Relaxed structures: HfWN2

In HfWN2, every W atom was replaced by Nb or Mo. Each began in the structure of HfWN2, and the atoms and the lattice relaxed within its symmetry.

HfNbN2 (P-6), held on the lattice of HfWN2, relaxed in PBE (VASP):
{"group": "P-6", "cell": {"a": 5.253, "c": 5.856}, "sites": [["Hf", "1a", 0, 0, 0], ["Hf", "2i", "2/3", "1/3", 0.2498], ["N", "3j", 0.0059, 0.4047, 0], ["N", "3k", 0.0066, 0.3921, 0.5], ["Nb", "1b", 0, 0, 0.5], ["Nb", "2h", "1/3", "2/3", 0.2507]]}
